Trigonal TiTaNb4N6 from first principles

This crystal was built from HfTaNb4N6 (P3m1; itself made from NbN by substitution) by replacing Hf by Ti.

Method
VASP relaxed the cell in PBE, with PBE PAW potentials (N, Ti_sv, Nb_sv, Ta_pv), a 520 eV cutoff, Gaussian smearing of 0.1 eV. A copy was also relaxed with the machine-learned potential PET-OMat-S.

Computing times, on virtual CPUs of a shared server
Method | k-points | One run
PBE (VASP) | 11×11×2 | 3.5 min on 2 CPUs
PET-OMat-S | n/a | under 1 s on 1 CPU
One run is the wall time to compute the 12-atom cell from scratch, at fixed geometry with those k-points, plus any analysis of its bands, orbitals and charges, which differs between methods.

A machine-learned potential finds that this structure, once disturbed, distorts and gains at least 57 meV per atom. The density of states is a broadened average over interpolated bands, and can be 20% or more from the value at the Fermi level itself.

Properties
Property | PBE | PET-OMat-S
Formation energy (eV/atom) | −1.103 | −1.059
Volume per atom (Å³) | 10.60 | 10.83
Bulk modulus (GPa) | n/a | 260
Density of states within 0.4 eV of E_F (states/eV per atom) | 0.48 | n/a

It has no band gap in PBE.

Stability
At 0 K, PET-OMat-S finds it unstable, with imaginary vibration in a supercell of 48 atoms (down to 236i cm⁻¹).

Structure
data_TiTaNb4N6
_symmetry_space_group_name_H-M 'P3m1'
_symmetry_Int_Tables_number 156
_cell_length_a 3.094
_cell_length_b 3.094
_cell_length_c 15.345
_cell_angle_alpha 90
_cell_angle_beta 90
_cell_angle_gamma 120
loop_
_atom_site_label
_atom_site_fract_x
_atom_site_fract_y
_atom_site_fract_z
N1 0 0 0.9995
N2 0.3333 0.6667 0.1673
N3 0.6667 0.3333 0.3357
N4 0 0 0.506
N5 0.3333 0.6667 0.6627
N6 0.6667 0.3333 0.8284
Nb1 0.6667 0.3333 0.084
Nb2 0 0 0.2516
Nb3 0.3333 0.6667 0.4213
Nb4 0.3333 0.6667 0.9153
Ti1 0.6667 0.3333 0.5826
Ta1 0 0 0.7457